SrSn2O3 (P4/nmm)

SrSn2O3 was modelled from PbSn2O3 (P4/nmm; itself made from SnO by substitution) by replacing Pb by Sr.

How was it computed?
The geometry is from rev-vdW-DF2 (VASP, 520 eV cutoff) under symmetry constraints.

Computing times, on virtual CPUs of a shared server
Method | k-points | One run
rev-vdW-DF2 (VASP) | 9×9×2 | 3 min on 12 CPUs
One run is the wall time to compute the 12-atom cell from scratch, at fixed geometry with those k-points, plus any analysis of its bands, orbitals and charges, which differs between methods.

The density of states is a broadened average over interpolated bands, and can be 20% or more from the value at the Fermi level itself.

Where are the atoms?
The crystal is tetragonal (P4/nmm). Its primitive cell in POSCAR format:
SrSn2O3
1.0
0 3.9675 0
0 0 3.9675
16.3025 0 0
O Sn Sr
6 4 2
Direct
0.5 0.5 0.7158
0 0 0.7158
0.5 0.5 0
0 0 0
0.5 0.5 0.2842
0 0 0.2842
0 0.5 0.7781
0.5 0 0.9308
0 0.5 0.0692
0.5 0 0.2219
0 0.5 0.3594
0.5 0 0.6406

What does the calculation predict?
Property | rev-vdW-DF2
Formation energy (eV/atom) | −1.728
Volume per atom (Å³) | 21.39
Density of states within 0.4 eV of E_F (states/eV per atom) | 0.26

It has no band gap in rev-vdW-DF2.

What is known of its stability?
At 0 K, local-orbital LDA in the program SIESTA finds no imaginary vibration at the zone centre.